Computed properties of InSb3N2As2 (P3m1)

InSb3N2As2 was modelled from GaAl3N2As2 (P3m1; itself made from AlN by substitution) by replacing Ga by In, then replacing Al by Sb.

We optimised the atoms and lattice with plane-wave r2SCAN in our DFT code, keeping the symmetry. For comparison we relaxed it with the hybrid HSE06 (our DFT code) and PBEsol (our DFT code).

Computing times, on virtual CPUs of a shared AMD EPYC server
Method | k-points | One run
r2SCAN (our DFT code) | 11×11×3 | 2.2 min on 1 CPU
r2SCAN (VASP) | 11×11×3 | not given
PBEsol (our DFT code) | 11×11×3 | 84 s on 1 CPU
r2SCAN+SOC (our DFT code) | 11×11×3 | 2.3 min on 2 CPUs
r2SCAN-L (VASP) | 11×11×3 | not given
HSE06 (our DFT code) | 10×10×3 | 71 s on 8 CPUs
HSE12 (our DFT code) | 10×10×3 | 92 s on 8 CPUs
One run is the wall time to compute the 8-atom cell from scratch, at fixed geometry with those k-points, plus any analysis of its bands, orbitals and charges, which differs between methods.

The cell's proportions changed by 45% as it relaxed. A machine-learned potential finds that this structure, once disturbed, distorts and gains at least 29 meV per atom. Spin-orbit coupling is left out of the properties listed below, though the crystal holds Sb.

The crystal is trigonal, P3m1 (No. 156), with a = 3.629 Å, c = 18.881 Å. Its sites are N 1a (0, 0, 0.2310), 1a (0, 0, 0.6974); Sb 1a (0, 0, 0.4885), 1b (1/3, 2/3, 0.7374), 1a (0, 0, 0.0231); In 1b (1/3, 2/3, 0.2363); As 1b (1/3, 2/3, 0.4060), 1b (1/3, 2/3, 0.9402).

At 0 K, r2SCAN finds a vibration that is very soft or unstable. In r2SCAN it is unstable against its elements.

Band gap (eV): r2SCAN gives 0.38, HSE06 gives 0.48, PBEsol gives 0.02
Formation energy (eV/atom): r2SCAN gives 0.388, HSE06 gives 0.452, PBEsol gives 0.423
Volume per atom (Å³): r2SCAN gives 26.92, HSE06 gives 28.38, PBEsol gives 24.72
Harmonic-mean electron mass (m_e): r2SCAN gives 0.586, HSE06 gives 0.554
Harmonic-mean hole mass (m_e): r2SCAN gives 0.21, HSE06 gives 0.21

In r2SCAN the gap is indirect; the valence edge is mainly As p and Sb p; the conduction edge is mainly Sb p and N p.